Relaxed structures: KTaO3

Shear strain was applied to KTaO3 between [110] and [001]. The strain is the decrease of the right angle between them, in hundredths of a radian. Only the atoms relaxed in the strained cells.

KTaO3 (Pm-3m), relaxed in AM05 (SIESTA):
{"group": "Pm-3m", "cell": {"a": 3.984}, "sites": [["K", "1a", 0, 0, 0], ["O", "3c", 0, 0.5, 0.5], ["Ta", "1b", 0.5, 0.5, 0.5]]}

KTaO3 (Pm-3m), +1.2% shear strain between [110] and [001], relaxed in PBEsol (our DFT code):
{"group": "C2/m", "cell": {"a": 5.636, "b": 5.636, "c": 3.985, "beta": 90.69}, "sites": [["K", "2a", 0, 0, 0], ["O", "2b", 0, 0.5, 0], ["O", "4f", 0.25, 0.25, 0.5], ["Ta", "2d", 0, 0.5, 0.5]]}

KTaO3 (Pm-3m), +1.2% shear strain between [110] and [001], relaxed in r2SCAN (our DFT code):
{"group": "C2/m", "cell": {"a": 5.643, "b": 5.643, "c": 3.99, "beta": 90.69}, "sites": [["K", "2a", 0, 0, 0], ["O", "2b", 0, 0.5, 0], ["O", "4f", 0.25, 0.25, 0.5], ["Ta", "2d", 0, 0.5, 0.5]]}

KTaO3 (Pm-3m), +1.2% shear strain between [110] and [001], relaxed in AM05 (SIESTA):
{"group": "C2/m", "cell": {"a": 5.635, "b": 5.634, "c": 3.984, "beta": 90.69}, "sites": [["K", "2a", 0, 0, 0], ["O", "2b", 0, 0.5, 0], ["O", "4f", 0.25, 0.25, 0.5], ["Ta", "2d", 0, 0.5, 0.5]]}

KTaO3 (Pm-3m), +2.4% shear strain between [110] and [001], relaxed in PBEsol (our DFT code):
{"group": "C2/m", "cell": {"a": 5.636, "b": 5.636, "c": 3.986, "beta": 91.38}, "sites": [["K", "2a", 0, 0, 0], ["O", "2b", 0, 0.5, 0], ["O", "4f", 0.25, 0.25, 0.5], ["Ta", "2d", 0, 0.5, 0.5]]}

KTaO3 (Pm-3m), +2.4% shear strain between [110] and [001], relaxed in r2SCAN (our DFT code):
{"group": "C2/m", "cell": {"a": 5.643, "b": 5.643, "c": 3.99, "beta": 91.38}, "sites": [["K", "2a", 0, 0, 0], ["O", "2b", 0, 0.5, 0], ["O", "4f", 0.25, 0.25, 0.5], ["Ta", "2d", 0, 0.5, 0.5]]}

KTaO3 (Pm-3m), +2.4% shear strain between [110] and [001], relaxed in AM05 (SIESTA):
{"group": "C2/m", "cell": {"a": 5.635, "b": 5.634, "c": 3.984, "beta": 91.38}, "sites": [["K", "2a", 0, 0, 0], ["O", "2b", 0, 0.5, 0], ["O", "4f", 0.25, 0.25, 0.5], ["Ta", "2d", 0, 0.5, 0.5]]}

KTaO3 (Pm-3m), +3.6% shear strain between [110] and [001], relaxed in PBEsol (our DFT code):
{"group": "C2/m", "cell": {"a": 5.637, "b": 5.636, "c": 3.986, "beta": 92.06}, "sites": [["K", "2a", 0, 0, 0], ["O", "2b", 0, 0.5, 0], ["O", "4f", 0.25, 0.25, 0.5], ["Ta", "2d", 0, 0.5, 0.5]]}

KTaO3 (Pm-3m), +3.6% shear strain between [110] and [001], relaxed in r2SCAN (our DFT code):
{"group": "C2/m", "cell": {"a": 5.644, "b": 5.643, "c": 3.991, "beta": 92.06}, "sites": [["K", "2a", 0, 0, 0], ["O", "2b", 0, 0.5, 0], ["O", "4f", 0.25, 0.25, 0.5], ["Ta", "2d", 0, 0.5, 0.5]]}

KTaO3 (Pm-3m), +3.6% shear strain between [110] and [001], relaxed in AM05 (SIESTA):
{"group": "C2/m", "cell": {"a": 5.635, "b": 5.634, "c": 3.985, "beta": 92.06}, "sites": [["K", "2a", 0, 0, 0], ["O", "2b", 0, 0.5, 0], ["O", "4f", 0.25, 0.25, 0.5], ["Ta", "2d", 0, 0.5, 0.5]]}
